Relaxed structures: ZrWN2O2

Films of ZrWN2O2 with (010) faces were cut to different thicknesses. Each has the bulk's composition, and bare surfaces. Indices refer to the conventional cell of the ordered crystal (Pc). The in-plane lattice was held at the bulk's, and all atoms relaxed.

ZrWN2O2 (Pc), relaxed in PBE (VASP):
{"group": "Pc", "cell": {"a": 5.082, "b": 5.103, "c": 5.287, "beta": 99.08}, "sites": [["N", "2a", 0.4675, 0.4856, 0.4695], ["N", "2a", 0.5661, 0.023, 0.0385], ["O", "2a", 0.0442, 0.0865, 0.3535], ["O", "2a", 0.9336, 0.4518, 0.6438], ["W", "2a", 0.7065, 0.2928, 0.275], ["Zr", "2a", 0.2821, 0.2093, 0.7196]]}

The (010) surface of ZrWN2O2 (Pc), 5.1 Å film, relaxed in PBE (VASP):
12
Lattice="5.2867 0.0002 0 -0.8021 5.0184 0 0 0 17.8684" pbc="T T F"
N 4.742 2.424 6.674
O 2.772 0.108 6.865
W 3.84 1.386 7.794
Zr 0.731 3.745 7.769
O 4.346 4.959 8.327
N 2.309 2.433 8.472
N -0.335 2.433 9.396
O 1.703 4.959 9.541
W 1.197 1.386 10.075
Zr 3.374 3.745 10.099
O 0.129 0.108 11.003
N 2.099 2.424 11.195

The (010) surface of ZrWN2O2 (Pc), 10.2 Å film, relaxed in PBE (VASP):
24
Lattice="5.2867 0.0002 0 -0.8021 5.0184 0 0 0 22.9706" pbc="T T F"
N 4.728 2.407 6.566
O 2.797 0.061 6.681
Zr 0.739 3.756 7.63
W 3.822 1.343 7.667
O 4.402 4.955 8.258
N 2.278 2.402 8.358
N 4.866 2.352 9.241
O 1.825 5.011 9.309
W 1.166 1.441 9.818
Zr 3.37 3.805 10.191
O -0.311 4.987 10.907
N 1.711 2.61 11.04
N 4.354 2.61 11.931
O 2.332 4.987 12.063
Zr 0.726 3.804 12.78
W 3.809 1.441 13.153
N 2.222 2.352 13.729
O 4.468 5.011 13.661
N -0.365 2.402 14.613
O 1.759 4.955 14.713
W 1.179 1.343 15.303
Zr 3.382 3.756 15.34
O 0.154 0.061 16.289
N 2.085 2.407 16.404

The (010) surface of ZrWN2O2 (Pc), 15.3 Å film, relaxed in PBE (VASP):
36
Lattice="5.2867 0.0002 0 -0.8021 5.0184 0 0 0 28.0728" pbc="T T F"
N 4.815 2.35 6.503
O 2.903 0.004 6.616
W 3.928 1.281 7.606
Zr 0.85 3.698 7.583
O 4.487 4.897 8.216
N 2.378 2.327 8.321
N -0.3 2.29 9.178
O 1.835 4.898 9.22
W 1.255 1.359 9.746
Zr 3.441 3.762 10.182
O -0.202 4.918 10.861
N 1.849 2.416 11.074
N 4.338 2.59 11.78
O 2.524 4.941 11.873
Zr 0.756 3.709 12.529
W 3.476 1.546 13.018
O 1.644 0.435 13.665
N 2.226 2.762 13.865
N -0.418 2.762 14.207
O 4.287 0.435 14.408
W 0.833 1.546 15.055
Zr 3.399 3.709 15.544
O -0.119 4.941 16.2
N 1.694 2.59 16.292
N 4.493 2.416 16.998
O 2.441 4.919 17.212
Zr 0.798 3.762 17.89
W 3.898 1.359 18.326
N 2.343 2.29 18.894
O 4.478 4.899 18.853
N -0.265 2.327 19.751
O 1.844 4.897 19.857
W 1.285 1.281 20.467
Zr 3.493 3.698 20.49
O 0.259 0.004 21.457
N 2.172 2.35 21.569
